Relaxed structures: MnZnSe2

Films of MnZnSe2 with (10-10) faces were cut to different thicknesses. Each has the bulk's composition, and bare surfaces. The in-plane lattice was held at the bulk's, and all atoms relaxed.

The (10-10) surface of MnZnSe2 (P-3m1), 6.5 Å film, spin-polarized, relaxed in PBEsol (GPAW):
8
Lattice="3.7584 0 0 0 6.1038 0 0 0 18.427" pbc="T T F"
Se 0 1.508 6.513
Zn 1.879 0.211 7.724
Mn 1.879 2.869 7.701
Se 0 4.586 8.427
Se 1.879 1.518 10
Mn 0 3.235 10.726
Zn 0 5.893 10.702
Se 1.879 4.595 11.914

The (10-10) surface of MnZnSe2 (P-3m1), 9.8 Å film, spin-polarized, relaxed in PBEsol (GPAW):
12
Lattice="3.7584 0 0 0 6.1038 0 0 0 21.6831" pbc="T T F"
Se 0 1.475 6.479
Zn 1.879 0.151 7.651
Mn 1.879 2.888 7.657
Se 0 4.547 8.524
Se 1.879 1.487 9.871
Zn 0 0 10.842
Mn 0 3.052 10.842
Se 1.879 4.617 11.812
Se 0 1.557 13.159
Mn 1.879 3.216 14.026
Zn 1.879 5.953 14.032
Se 0 4.629 15.204

The (10-10) surface of MnZnSe2 (P-3m1), 13.0 Å film, spin-polarized, relaxed in PBEsol (GPAW):
16
Lattice="3.7584 0 0 0 6.1038 0 0 0 24.9393" pbc="T T F"
Se 0 1.487 6.462
Zn 1.879 0.161 7.646
Mn 1.879 2.873 7.659
Se 0 4.541 8.502
Se 1.879 1.468 9.867
Mn 0 3.087 10.821
Zn 0 6.03 10.814
Se 1.879 4.585 11.912
Se 0 1.519 13.027
Zn 1.879 0.073 14.125
Mn 1.879 3.017 14.118
Se 0 4.636 15.072
Se 1.879 1.563 16.437
Mn 0 3.231 17.281
Zn 0 5.943 17.294
Se 1.879 4.617 18.477
